Relaxed structures: Nb3WSi2C6

In Nb3WSi2C6, every Nb atom was replaced by V, Hf or Ta. Each began in the structure of Nb3WSi2C6, and the atoms and the lattice relaxed within its symmetry.

Nb3WSi2C6 (P3m1), relaxed in BEEF-vdW (VASP):
{"group": "P3m1", "cell": {"a": 3.237, "c": 16.938}, "sites": [["C", "1a", 0, 0, 0.2165], ["C", "1a", 0, 0, 0.5362], ["C", "1b", "1/3", "2/3", 0.391], ["C", "1b", "1/3", "2/3", 0.8606], ["C", "1c", "2/3", "1/3", 0.0397], ["C", "1c", "2/3", "1/3", 0.7132], ["Nb", "1a", 0, 0, 0.3374], ["Nb", "1b", "1/3", "2/3", 0.9916], ["Nb", "1c", "2/3", "1/3", 0.1644], ["Si", "1b", "1/3", "2/3", 0.5033], ["Si", "1c", "2/3", "1/3", 0.8302], ["W", "1a", 0, 0, 0.662]]}

V3WSi2C6 (P3m1), relaxed in PBEsol (GPAW):
{"group": "P3m1", "cell": {"a": 3.113, "c": 16.031}, "sites": [["C", "1a", 0, 0, 0.2088], ["C", "1a", 0, 0, 0.531], ["C", "1b", "1/3", "2/3", 0.3748], ["C", "1b", "1/3", "2/3", 0.8754], ["C", "1c", "2/3", "1/3", 0.0425], ["C", "1c", "2/3", "1/3", 0.72], ["Si", "1b", "1/3", "2/3", 0.4938], ["Si", "1c", "2/3", "1/3", 0.8427], ["V", "1a", 0, 0, 0.3276], ["V", "1b", "1/3", "2/3", 0.0028], ["V", "1c", "2/3", "1/3", 0.1645], ["W", "1a", 0, 0, 0.6624]]}

V3WSi2C6 (P3m1), relaxed in BEEF-vdW (VASP):
{"group": "P3m1", "cell": {"a": 3.134, "c": 16.193}, "sites": [["C", "1a", 0, 0, 0.2094], ["C", "1a", 0, 0, 0.53], ["C", "1b", "1/3", "2/3", 0.3759], ["C", "1b", "1/3", "2/3", 0.8743], ["C", "1c", "2/3", "1/3", 0.0425], ["C", "1c", "2/3", "1/3", 0.7203], ["Si", "1b", "1/3", "2/3", 0.4942], ["Si", "1c", "2/3", "1/3", 0.8423], ["V", "1a", 0, 0, 0.3281], ["V", "1b", "1/3", "2/3", 0.0024], ["V", "1c", "2/3", "1/3", 0.1647], ["W", "1a", 0, 0, 0.6623]]}

Hf3WSi2C6 (P3m1), unstable to distortion according to a learned potential, relaxed in PBEsol (GPAW):
{"group": "P3m1", "cell": {"a": 3.314, "c": 16.893}, "sites": [["C", "1a", 0, 0, 0.2182], ["C", "1a", 0, 0, 0.541], ["C", "1b", "1/3", "2/3", 0.3974], ["C", "1b", "1/3", "2/3", 0.854], ["C", "1c", "2/3", "1/3", 0.0366], ["C", "1c", "2/3", "1/3", 0.7071], ["Hf", "1a", 0, 0, 0.3455], ["Hf", "1b", "1/3", "2/3", 0.9876], ["Hf", "1c", "2/3", "1/3", 0.1659], ["Si", "1b", "1/3", "2/3", 0.5061], ["Si", "1c", "2/3", "1/3", 0.8242], ["W", "1a", 0, 0, 0.6626]]}

Hf3WSi2C6 (P3m1), unstable to distortion according to a learned potential, relaxed in BEEF-vdW (VASP):
{"group": "P3m1", "cell": {"a": 3.337, "c": 17.017}, "sites": [["C", "1a", 0, 0, 0.2182], ["C", "1a", 0, 0, 0.5398], ["C", "1b", "1/3", "2/3", 0.3969], ["C", "1b", "1/3", "2/3", 0.8546], ["C", "1c", "2/3", "1/3", 0.0369], ["C", "1c", "2/3", "1/3", 0.708], ["Hf", "1a", 0, 0, 0.3456], ["Hf", "1b", "1/3", "2/3", 0.9882], ["Hf", "1c", "2/3", "1/3", 0.1664], ["Si", "1b", "1/3", "2/3", 0.5051], ["Si", "1c", "2/3", "1/3", 0.8241], ["W", "1a", 0, 0, 0.6623]]}

Ta3WSi2C6 (P3m1), relaxed in PBEsol (GPAW):
{"group": "P3m1", "cell": {"a": 3.222, "c": 16.742}, "sites": [["C", "1a", 0, 0, 0.2151], ["C", "1a", 0, 0, 0.5371], ["C", "1b", "1/3", "2/3", 0.39], ["C", "1b", "1/3", "2/3", 0.8622], ["C", "1c", "2/3", "1/3", 0.0392], ["C", "1c", "2/3", "1/3", 0.7132], ["Si", "1b", "1/3", "2/3", 0.5037], ["Si", "1c", "2/3", "1/3", 0.8303], ["Ta", "1a", 0, 0, 0.3369], ["Ta", "1b", "1/3", "2/3", 0.9919], ["Ta", "1c", "2/3", "1/3", 0.164], ["W", "1a", 0, 0, 0.6626]]}

Ta3WSi2C6 (P3m1), relaxed in BEEF-vdW (VASP):
{"group": "P3m1", "cell": {"a": 3.244, "c": 16.891}, "sites": [["C", "1a", 0, 0, 0.2154], ["C", "1a", 0, 0, 0.5361], ["C", "1b", "1/3", "2/3", 0.3903], ["C", "1b", "1/3", "2/3", 0.8619], ["C", "1c", "2/3", "1/3", 0.0393], ["C", "1c", "2/3", "1/3", 0.7138], ["Si", "1b", "1/3", "2/3", 0.5035], ["Si", "1c", "2/3", "1/3", 0.8302], ["Ta", "1a", 0, 0, 0.3371], ["Ta", "1b", "1/3", "2/3", 0.992], ["Ta", "1c", "2/3", "1/3", 0.1641], ["W", "1a", 0, 0, 0.6625]]}

V3WSi2C6 (P3m1), held on the lattice of Nb3WSi2C6, relaxed in r2SCAN (VASP):
{"group": "P3m1", "cell": {"a": 3.235, "c": 16.825}, "sites": [["C", "1a", 0, 0, 0.2102], ["C", "1a", 0, 0, 0.5307], ["C", "1b", "1/3", "2/3", 0.3749], ["C", "1b", "1/3", "2/3", 0.8742], ["C", "1c", "2/3", "1/3", 0.0445], ["C", "1c", "2/3", "1/3", 0.7147], ["Si", "1b", "1/3", "2/3", 0.4933], ["Si", "1c", "2/3", "1/3", 0.8427], ["V", "1a", 0, 0, 0.3279], ["V", "1b", "1/3", "2/3", 0.0052], ["V", "1c", "2/3", "1/3", 0.1664], ["W", "1a", 0, 0, 0.6616]]}

V3WSi2C6 (P3m1), held on the lattice of Nb3WSi2C6, relaxed in PBEsol (GPAW):
{"group": "P3m1", "cell": {"a": 3.213, "c": 16.765}, "sites": [["C", "1a", 0, 0, 0.2099], ["C", "1a", 0, 0, 0.5319], ["C", "1b", "1/3", "2/3", 0.3748], ["C", "1b", "1/3", "2/3", 0.8748], ["C", "1c", "2/3", "1/3", 0.0441], ["C", "1c", "2/3", "1/3", 0.7153], ["Si", "1b", "1/3", "2/3", 0.4937], ["Si", "1c", "2/3", "1/3", 0.8426], ["V", "1a", 0, 0, 0.3276], ["V", "1b", "1/3", "2/3", 0.0044], ["V", "1c", "2/3", "1/3", 0.1658], ["W", "1a", 0, 0, 0.6614]]}

V3WSi2C6 (P3m1), held on the lattice of Nb3WSi2C6, relaxed in BEEF-vdW (VASP):
{"group": "P3m1", "cell": {"a": 3.237, "c": 16.938}, "sites": [["C", "1a", 0, 0, 0.2105], ["C", "1a", 0, 0, 0.5305], ["C", "1b", "1/3", "2/3", 0.3755], ["C", "1b", "1/3", "2/3", 0.8738], ["C", "1c", "2/3", "1/3", 0.0445], ["C", "1c", "2/3", "1/3", 0.7152], ["Si", "1b", "1/3", "2/3", 0.4936], ["Si", "1c", "2/3", "1/3", 0.8425], ["V", "1a", 0, 0, 0.3281], ["V", "1b", "1/3", "2/3", 0.0046], ["V", "1c", "2/3", "1/3", 0.1663], ["W", "1a", 0, 0, 0.6611]]}
